Crystal record: CaMg5Ge2O2 (Imm2)

This crystal was built from Ca3SiO (Imma) by replacing Si by Ge, then replacing 83.3% of the Ca by Mg in an ordered pattern.

Method
We optimised the atoms and lattice with plane-wave r2SCAN in our DFT code, keeping the symmetry. We then ran rev-vdW-DF2 (VASP) on the result. For comparison we relaxed it with PBEsol (our DFT code) and the machine-learned potential MACE-MPA-0.

Computing times, on virtual CPUs of a shared AMD EPYC server
Method | k-points | One run
r2SCAN (our DFT code) | 6×6×6 | 68 s on 1 CPU
PBEsol (our DFT code) | 6×6×6 | 52 s on 1 CPU
rev-vdW-DF2 (VASP) | 6×6×6 | not given
TPSS (VASP) | 6×6×6 | not given
HSE06 (our DFT code) | 6×6×6 | 74 s on 6 CPUs
HISS (our DFT code) | 6×6×6 | 72 s on 6 CPUs
MACE-MPA-0 | n/a | under 1 s on 1 CPU
One run is the wall time to compute the 10-atom cell from scratch, at fixed geometry with those k-points, plus any analysis of its bands, orbitals and charges, which differs between methods.

The density of states is a broadened average over interpolated bands, and can be 20% or more from the value at the Fermi level itself.

Structure
The crystal is orthorhombic (Imm2). Its primitive cell in POSCAR format:
CaMg5Ge2O2
1.0
3.013 -4.3495 3.0296
-3.013 4.3495 3.0296
-3.013 -4.3495 -3.0296
O Ge Ca Mg
2 2 1 5
Direct
0.9882 0.0016 0.9866
0.5151 0.0016 0.5134
0.7628 0.5128 0.25
0.2487 0.4987 0.75
0.2836 0.0336 0.25
0.7071 0.9571 0.75
0.7699 0.4988 0.7714
0.2274 0.4988 0.2289
0.2274 0.9984 0.7286
0.7699 0.9984 0.2711

Properties
Method | Formation energy (eV/atom) | Volume per atom (Å³) | Density of states within 0.4 eV of E_F (states/eV per atom)
r2SCAN | −1.258 | 15.88 | 0.06
PBEsol | −1.187 | 15.86 | 0.11
MACE-MPA-0 | −1.179 | 16.70 | n/a
rev-vdW-DF2 | n/a | n/a | 0.10

It has no band gap in r2SCAN, and the states at the Fermi level are mainly Ge p. It has none in HSE06 either.

Stability
At 0 K, r2SCAN finds a vibration that is very soft or unstable. Its r2SCAN energy of mixing from Ca3GeO and Mg3GeO in the Imma structure is +30 meV/atom.